Relaxed structures: Ca3Mn2O7

A uniaxial stress strained Ca3Mn2O7 along [001]. Positive strain is tensile. The atoms and the rest of the lattice relaxed, so that the only stress is the imposed one.

Ca3Mn2O7 (Cmc21), spin-polarized, relaxed in r2SCAN (VASP):
{"group": "Cmc2_1", "cell": {"a": 19.385, "b": 5.248, "c": 5.252}, "sites": [["Ca", "4a", 0, 0.2476, 0.2184], ["Ca", "8b", 0.1865, 0.2452, 0.2761], ["Mn", "8b", 0.098, 0.2502, 0.7501], ["O", "4a", 0, 0.3056, 0.7589], ["O", "8b", 0.0866, 0.0396, 0.4605], ["O", "8b", 0.1073, 0.4612, 0.0387], ["O", "8b", 0.1952, 0.2111, 0.746]]}

Ca3Mn2O7 (Cmc21), spin-polarized, relaxed in PBEsol (VASP):
{"group": "Cmc2_1", "cell": {"a": 19.231, "b": 5.221, "c": 5.241}, "sites": [["Ca", "4a", 0, 0.2464, 0.2119], ["Ca", "8b", 0.1866, 0.2451, 0.2812], ["Mn", "8b", 0.0981, 0.2501, 0.7496], ["O", "4a", 0, 0.3128, 0.7611], ["O", "8b", 0.0853, 0.0414, 0.4586], ["O", "8b", 0.1087, 0.4594, 0.04], ["O", "8b", 0.1955, 0.2063, 0.7442]]}

Ca3Mn2O7 (Cmc21), -1.5% uniaxial strain along [001], spin-polarized, relaxed in r2SCAN (VASP):
{"group": "Cmc2_1", "cell": {"a": 19.488, "b": 5.264, "c": 5.175}, "sites": [["Ca", "4a", 0, 0.2506, 0.7246], ["Ca", "8b", 0.1868, 0.2439, 0.7712], ["Mn", "8b", 0.098, 0.2501, 0.2505], ["O", "4a", 0, 0.3009, 0.2566], ["O", "8b", 0.0878, 0.0416, 0.9577], ["O", "8b", 0.1061, 0.4592, 0.5418], ["O", "8b", 0.1951, 0.2145, 0.2482]]}

Ca3Mn2O7 (Cmc21), -1.5% uniaxial strain along [001], spin-polarized, relaxed in PBEsol (VASP):
{"group": "Cmc2_1", "cell": {"a": 19.323, "b": 5.244, "c": 5.163}, "sites": [["Ca", "4a", 0, 0.2497, 0.7182], ["Ca", "8b", 0.1868, 0.2432, 0.776], ["Mn", "8b", 0.0981, 0.25, 0.25], ["O", "4a", 0, 0.3089, 0.2586], ["O", "8b", 0.0862, 0.0428, 0.9563], ["O", "8b", 0.1076, 0.4581, 0.5426], ["O", "8b", 0.1954, 0.209, 0.2468]]}

Ca3Mn2O7 (Cmc21), +1.5% uniaxial strain along [001], spin-polarized, relaxed in r2SCAN (VASP):
{"group": "Cmc2_1", "cell": {"a": 19.307, "b": 5.225, "c": 5.332}, "sites": [["Ca", "4a", 0, 0.2448, 0.2121], ["Ca", "8b", 0.1863, 0.2469, 0.2815], ["Mn", "8b", 0.098, 0.2503, 0.7497], ["O", "4a", 0, 0.3089, 0.7611], ["O", "8b", 0.0858, 0.0391, 0.4617], ["O", "8b", 0.1081, 0.4614, 0.0372], ["O", "8b", 0.1952, 0.2088, 0.7433]]}

Ca3Mn2O7 (Cmc21), +1.5% uniaxial strain along [001], spin-polarized, relaxed in PBEsol (VASP):
{"group": "Cmc2_1", "cell": {"a": 19.163, "b": 5.194, "c": 5.32}, "sites": [["Ca", "4a", 0, 0.2435, 0.2059], ["Ca", "8b", 0.1865, 0.2473, 0.2866], ["Mn", "8b", 0.0981, 0.2501, 0.7492], ["O", "4a", 0, 0.3153, 0.7632], ["O", "8b", 0.0846, 0.0413, 0.4594], ["O", "8b", 0.1094, 0.4592, 0.0387], ["O", "8b", 0.1955, 0.2046, 0.7416]]}

Ca3Mn2O7 (Cmc21), +3% uniaxial strain along [001], spin-polarized, relaxed in r2SCAN (VASP):
{"group": "Cmc2_1", "cell": {"a": 19.243, "b": 5.201, "c": 5.411}, "sites": [["Ca", "4a", 0, 0.2421, 0.206], ["Ca", "8b", 0.1862, 0.249, 0.287], ["Mn", "8b", 0.098, 0.2503, 0.7494], ["O", "4a", 0, 0.3115, 0.7631], ["O", "8b", 0.0851, 0.0394, 0.4619], ["O", "8b", 0.1089, 0.4608, 0.0365], ["O", "8b", 0.1953, 0.2068, 0.7407]]}

Ca3Mn2O7 (Cmc21), +3% uniaxial strain along [001], spin-polarized, relaxed in PBEsol (VASP):
{"group": "Cmc2_1", "cell": {"a": 19.109, "b": 5.165, "c": 5.398}, "sites": [["Ca", "4a", 0, 0.241, 0.2001], ["Ca", "8b", 0.1864, 0.2496, 0.292], ["Mn", "8b", 0.0981, 0.25, 0.7488], ["O", "4a", 0, 0.3171, 0.7649], ["O", "8b", 0.0841, 0.0422, 0.4593], ["O", "8b", 0.1099, 0.458, 0.0384], ["O", "8b", 0.1955, 0.2033, 0.7391]]}

Ca3Mn2O7 (Cmc21), +3% uniaxial strain along [001], other dimensions held, spin-polarized, relaxed in r2SCAN (VASP):
{"group": "Cmc2_1", "cell": {"a": 19.376, "b": 5.25, "c": 5.411}, "sites": [["Ca", "4a", 0, 0.2435, 0.2078], ["Ca", "8b", 0.186, 0.2475, 0.2855], ["Mn", "8b", 0.098, 0.2503, 0.7496], ["O", "4a", 0, 0.3117, 0.7634], ["O", "8b", 0.0852, 0.0389, 0.4621], ["O", "8b", 0.1089, 0.4615, 0.0364], ["O", "8b", 0.1948, 0.2061, 0.7409]]}

Ca3Mn2O7 (Cmc21), +3% uniaxial strain along [001], other dimensions held, spin-polarized, relaxed in PBEsol (VASP):
{"group": "Cmc2_1", "cell": {"a": 19.231, "b": 5.221, "c": 5.398}, "sites": [["Ca", "4a", 0, 0.2424, 0.2022], ["Ca", "8b", 0.1861, 0.2477, 0.2902], ["Mn", "8b", 0.098, 0.2501, 0.749], ["O", "4a", 0, 0.3172, 0.7652], ["O", "8b", 0.0841, 0.0411, 0.4598], ["O", "8b", 0.11, 0.4594, 0.0379], ["O", "8b", 0.1951, 0.2023, 0.7393]]}
